Crystal record: Hg3ZnS3Se (P3m1)

Hg3ZnS3Se was derived from Cd3ZnS3Se (P3m1; itself made from CdS by substitution) by replacing Cd by Hg.

Structure relaxed by r2SCAN in our DFT code. Also run on that structure: the hybrid HSE06 (VASP). Relaxed separately: PBEsol (our DFT code) and the machine-learned potential MACE-MPA-0.

Computing times, on virtual CPUs of a shared AMD EPYC server
Method | k-points | One run
r2SCAN (our DFT code) | 7×7×2 | 52 s on 1 CPU
PBEsol (our DFT code) | 7×7×2 | 29 s on 1 CPU
mTASK (VASP) | 7×7×2 | not given
HSE06 (VASP) | 4×4×1 | not given
M06-SX (VASP) | 4×4×1 | not given
MACE-MPA-0 | n/a | under 1 s on 1 CPU
One run is the wall time to compute the 8-atom cell from scratch, at fixed geometry with those k-points, plus any analysis of its bands, orbitals and charges, which differs between methods.

Spin-orbit coupling is left out of the properties listed below, though the crystal holds Hg. The formation energy's elemental references include the S8 molecule.

The crystal is trigonal (P3m1). Its primitive cell in fractional coordinates:
a, b, c = 4.115, 4.115, 13.724 Å; α, β, γ = 90°, 90°, 120°
S 0.6667 0.3333 0.1763
S 0 0 0.9225
S 0.6667 0.3333 0.7063
Zn 0 0 0.753
Se 0 0 0.4378
Hg 0 0 0.245
Hg 0.6667 0.3333 0.9913
Hg 0.6667 0.3333 0.5219

Zn has 4 S at 2.33 to 2.46 Å.

Band gap (eV): r2SCAN gives 0.00, HSE06 gives 0.46, PBEsol gives 0.00
Formation energy (eV/atom): r2SCAN gives −0.381, PBEsol gives −0.315, MACE-MPA-0 gives −0.284
Volume per atom (Å³): r2SCAN gives 25.16, PBEsol gives 24.57, MACE-MPA-0 gives 26.12
Bulk modulus (GPa): PBEsol gives 59, MACE-MPA-0 gives 47
Shear modulus (GPa): PBEsol gives 17, MACE-MPA-0 gives 15
Debye temperature from elasticity (K): PBEsol gives 178, MACE-MPA-0 gives 166

It has no band gap in r2SCAN. mBJ in the program VASP has no result, as it failed a test of convergence.

At 0 K, r2SCAN finds no imaginary vibration at the zone centre.